Be8Mn4Pd (I4/mmm)

The starting structure is that of Be12Pd (I4/mmm), with the Be on one of its sites replaced by Mn.

Method
VASP relaxed the atoms and the lattice in PBE, with PBE PAW potentials (Be, Mn_pv, Pd), a 520 eV cutoff, Gaussian smearing of 0.1 eV and 7×7×7 k-points along the computed cell's own vectors. The spins are collinear and spin–orbit coupling is left out, so no moment has an orbital part. An atom's moment is the part within a sphere round it, so the atoms' moments needn't add up to the cell's. In a test, a search of spin orders like the one below ended with antiparallel spins for three in four known antiferromagnets, and with parallel ones for seven in eight ferromagnets.

Computing times, on virtual CPUs of a shared server
Method | k-points | Work | Runs | Total CPU time
PBE (VASP) | 7×7×7 | 1 cell of 13 atoms, relaxed | 9 | 4.2 h
A total includes any relaxation, mostly from another method's geometry, and further runs for band edges, spin states, other properties or references, whose cells and meshes can differ.

The PBE formation energy is against the pure elements, each relaxed by the same method, and has no fitted corrections. In a test on known compounds, such values lay typically 0.05 eV per atom from measured enthalpies, and over 0.18 in one case of ten.

Structure
The crystal is tetragonal (I4/mmm). Its 13-atom cell in POSCAR format:
Be8Mn4Pd
1.0
-3.8031 3.8031 2.2808
3.8031 -3.8031 2.2808
3.8031 3.8031 -2.2808
Be Mn Pd
8 4 1
Direct
0.6716 0 0.6716
0 0.6716 0.6716
0 0.3284 0.3284
0.3284 0 0.3284
0.7253 0.5 0.2253
0.5 0.7253 0.2253
0.5 0.2747 0.7747
0.2747 0.5 0.7747
0 0 0.5
0.5 0 0
0 0.5 0
0.5 0.5 0.5
0 0 0

Spin moments in μB, in the same order of atoms:
PBE: 0.00 0.00 0.00 0.00 0.00 0.00 0.00 0.00 0.00 0.00 0.00 0.00 0.00

Results
Net spin moment of the 13-atom cell: PBE gives 0.00 μB
Formation energy: PBE gives 0.092 eV/atom
Volume: PBE gives 10.15 Å³ per atom

In PBE the state given has no atom with a moment of 0.1 μB or more, and no gap or one of under 0.1 eV. Its spins started with sizes of 4 μB on Mn. The crystal was first relaxed from a start with parallel spins, and two other patterns of signs were then tried at that geometry. The first state is the one given. The nearest other had no atom with a moment of 0.1 μB or more, with a net moment of 0.00 μB for this cell, and lay within 1 meV per atom of Mn of it, above or below. So small a difference leaves the true order open. The relaxation kept the symmetry of the atoms and their starting spins. Any distortions of under 0.02 Å were then averaged out.

As the formation energy is positive, the crystal is unstable against its elements in this method.